Bi2STeSe (P2/m)

Bi2STeSe was built from Sb2STe2 (R-3m) by replacing 50% of the Te by Se in an ordered pattern, then replacing Sb by Bi.

How was it computed?
r2SCAN+rVV10: meta-GGA DFT (our DFT code), gave the structure
HSE06: hybrid DFT (our DFT code), at the r2SCAN+rVV10 geometry
rVV10: plane-wave DFT (our DFT code), relaxed for itself

Computing times, on virtual CPUs of a shared AMD EPYC server
Method | k-points | One run
r2SCAN+rVV10 (our DFT code) | 7×4×3 | 46 s on 2 CPUs
r2SCAN+rVV10 (VASP) | 7×4×3 | not given
rVV10 (our DFT code) | 7×4×3 | 56 s on 1 CPU
r2SCAN (our DFT code) | 7×4×3 | 56 s on 1 CPU
MVS (VASP) | 7×4×3 | not given
SOGGA11-X (VASP) | 4×2×2 | not given
HSE06 (our DFT code) | 4×2×2 | 98 s on 1 CPU
One run is the wall time to compute the 10-atom cell from scratch, at fixed geometry with those k-points, plus any analysis of its bands, orbitals and charges, which differs between methods.

Spin-orbit coupling is left out of the properties listed below, though the crystal holds Bi and Te. The formation energy's elemental references include the S8 molecule.

What does the calculation predict?
Property | Method and value
Band gap (eV) | r2SCAN+rVV10 gives 0.49, HSE06 gives 0.69, rVV10 gives 0.07
Formation energy (eV/atom) | r2SCAN+rVV10 gives −0.411, rVV10 gives −0.381
Volume per atom (Å³) | r2SCAN+rVV10 gives 30.04, rVV10 gives 30.92
Bulk modulus (GPa) | rVV10 gives 36
Harmonic-mean electron mass (m_e) | r2SCAN+rVV10 gives 0.131
Harmonic-mean hole mass (m_e) | r2SCAN+rVV10 gives 0.21

In r2SCAN+rVV10 the gap is direct; the valence edge is mainly Te p and Se p; the conduction edge is mainly Bi p. SOGGA11-X typically makes a semiconductor's gap 1.6 eV too wide. The hybrid SOGGA11-X in the program VASP disagrees on the band gap, giving 2.09 eV.

What is known of its stability?
At 0 K, r2SCAN+rVV10 finds no imaginary vibration at the zone centre.

Where are the atoms?
The crystal is monoclinic, P2/m (No. 10), with a = 7.214 Å, b = 4.178 Å, c = 10.198 Å, β = 102.3°. Its sites are S 1a (0, 0, 0), 1e (1/2, 1/2, 0); Bi 2n (0.117, 1/2, 0.8240), 2m (0.391, 0, 0.1813); Se 2m (0.231, 0, 0.6670); Te 2n (0.274, 1/2, 0.3615).